Crystal record: ZrCo6Si4Ge2 (P3m1)

This crystal was built from ZrCo6Ge6 (P6/mmm) by replacing 66.7% of the Ge by Si in an ordered pattern.

Structure relaxed by LDA in the program Quantum ESPRESSO. Also run on that structure: r2SCAN+rVV10 (VASP). Relaxed separately: the machine-learned potential PET-OMat-S and WC (GPAW).

Computing times, on virtual CPUs of a shared server
Method | k-points | One run
LDA (Quantum ESPRESSO) | 7×7×4 | 1.9 min on 8 CPUs
WC (GPAW) | 7×7×4 | not given
r2SCAN+rVV10 (VASP) | 7×7×4 | not given
PET-OMat-S | n/a | under 1 s on 1 CPU
One run is the wall time to compute the 13-atom cell from scratch, at fixed geometry with those k-points, plus any analysis of its bands, orbitals and charges, which differs between methods.

The density of states is a broadened average over interpolated bands, and can be 20% or more from the value at the Fermi level itself. The properties listed below are for a state with no moment on Co. A review of the runs doubts the density of states, as the average over energy may be far from the value at the Fermi level itself, and can even change the other way.

Property | LDA | PET-OMat-S | r2SCAN+rVV10 | WC
Formation energy (eV/atom) | −0.615 | −0.517 | n/a | −0.578
Volume per atom (Å³) | 11.75 | 12.44 | n/a | 12.18
Bulk modulus (GPa) | n/a | 188 | n/a | n/a
Density of states within 0.4 eV of E_F (states/eV per atom) | 0.63 | n/a | 0.53 | 0.67

It has no band gap in LDA, and the states at the Fermi level are mainly Co d.

At 0 K, PET-OMat-S finds it unstable, with imaginary vibration at the zone centre (down to 96i cm⁻¹). Its LDA energy of mixing from ZrCo6Ge6 and ZrCo6Si6 in the P6/mmm structure is −3 meV/atom.

Trigonal, P3m1 (No. 156), with a = 4.860 Å, c = 7.467 Å
Co 3d (0.0019, 0.5009, 0.752), 3d (0.0019, 0.5010, 0.245)
Ge 1c (2/3, 1/3, 0.499), 1a (0, 0, 0.346)
Si 1a (0, 0, 0.663), 1b (1/3, 2/3, 0.999), 1c (2/3, 1/3, 0.999), 1b (1/3, 2/3, 0.500)
Zr 1a (0, 0, 0.002)